Relaxed structures: TiSiC2

In TiSiC2, every Si atom was replaced by Ge, Zr or Ta. Each began in the structure of TiSiC2, and the atoms and the lattice relaxed within its symmetry.

TiZrC2 (P63mc), relaxed in PBEsol (VASP):
{"group": "P6_3mc", "cell": {"a": 3.667, "c": 8.836}, "sites": [["C", "2a", 0, 0, 0.455], ["C", "2b", "1/3", "2/3", 0.2071], ["Ti", "2a", 0, 0, 0.2308], ["Zr", "2b", "1/3", "2/3", 0.4832]]}
